Relaxed structures: FeCoPtNi

Films of FeCoPtNi with (100) faces were cut to different thicknesses. Each has the bulk's composition, and bare surfaces. The in-plane lattice was held at the bulk's, and all atoms relaxed.

FeCoPtNi (I-4m2), spin-polarized, relaxed in PBEsol:
{"group": "I-4m2", "cell": {"a": 3.653, "c": 7.149}, "sites": [["Co", "2d", 0, 0.5, 0.75], ["Fe", "2a", 0, 0, 0], ["Ni", "2c", 0, 0.5, 0.25], ["Pt", "2b", 0, 0, 0.5]]}

The (100) surface of FeCoPtNi (I-4m2), 3.7 Å film, spin-polarized, relaxed in r2SCAN:
8
Lattice="3.7085 0 0 0 7.1493 0 0 0 14.8262" pbc="T T F"
Pt 1.854 0.026 6.511
Fe 1.854 3.536 6.531
Ni 0 1.773 6.628
Co 0 5.389 6.555
Ni 1.854 5.347 8.199
Co 1.854 1.814 8.271
Pt 0 3.601 8.315
Fe 0 7.111 8.295

The (100) surface of FeCoPtNi (I-4m2), 3.7 Å film, spin-polarized, relaxed in PBEsol:
8
Lattice="3.6527 0 0 0 7.1487 0 0 0 14.8262" pbc="T T F"
Ni 0 1.773 6.524
Pt 1.826 7.079 6.481
Fe 1.826 3.658 6.584
Co 0 5.362 6.729
Co 1.826 1.788 8.097
Fe 0 0.083 8.242
Pt 0 3.505 8.346
Ni 1.826 5.347 8.303

The (100) surface of FeCoPtNi (I-4m2), 5.5 Å film, spin-polarized, relaxed in r2SCAN:
12
Lattice="3.7085 0 0 0 7.1493 0 0 0 16.6525" pbc="T T F"
Pt 1.854 0.016 6.471
Fe 1.854 3.559 6.546
Co 0 5.369 6.482
Ni 0 1.763 6.627
Co 1.854 1.845 8.326
Pt 0 3.626 8.326
Ni 1.854 5.374 8.326
Fe 0 7.059 8.326
Ni 0 1.763 10.026
Fe 1.854 3.559 10.106
Pt 1.854 0.016 10.182
Co 0 5.369 10.171

The (100) surface of FeCoPtNi (I-4m2), 5.5 Å film, spin-polarized, relaxed in PBEsol:
12
Lattice="3.6527 0 0 0 7.1487 0 0 0 16.6525" pbc="T T F"
Fe 1.826 3.588 6.528
Pt 1.826 7.146 6.506
Ni 0 1.773 6.625
Co 0 5.376 6.578
Co 1.826 1.813 8.326
Pt 0 3.595 8.326
Ni 1.826 5.344 8.326
Fe 0 7.099 8.326
Ni 0 1.773 10.028
Fe 1.826 3.588 10.125
Co 0 5.376 10.074
Pt 1.826 7.146 10.147

The (100) surface of FeCoPtNi (I-4m2), 7.3 Å film, spin-polarized, relaxed in r2SCAN:
16
Lattice="3.7085 0 0 0 7.1493 0 0 0 18.4787" pbc="T T F"
Pt 1.854 0.032 6.473
Fe 1.854 3.408 6.504
Ni 0 1.766 6.552
Co 0 5.417 6.552
Fe 0 0.054 8.326
Co 1.854 1.806 8.33
Pt 0 3.586 8.273
Ni 1.854 5.377 8.279
Co 0 5.38 10.149
Pt 1.854 0.012 10.205
Ni 0 1.803 10.2
Fe 1.854 3.629 10.153
Co 1.854 1.842 11.926
Ni 1.854 5.341 11.926
Pt 0 3.607 12.005
Fe 0 6.983 11.974

The (100) surface of FeCoPtNi (I-4m2), 7.3 Å film, spin-polarized, relaxed in PBEsol:
16
Lattice="3.6527 0 0 0 7.1487 0 0 0 18.4787" pbc="T T F"
Fe 1.826 3.617 6.541
Pt 1.826 7.125 6.498
Ni 0 1.767 6.618
Co 0 5.369 6.605
Co 1.826 1.795 8.286
Pt 0 3.584 8.318
Ni 1.826 5.355 8.341
Fe 0 7.132 8.298
Ni 0 1.781 10.137
Pt 1.826 0.01 10.161
Fe 1.826 3.557 10.181
Co 0 5.37 10.192
Fe 0 0.042 11.937
Co 1.826 1.795 11.873
Ni 1.826 5.341 11.86
Pt 0 3.55 11.98
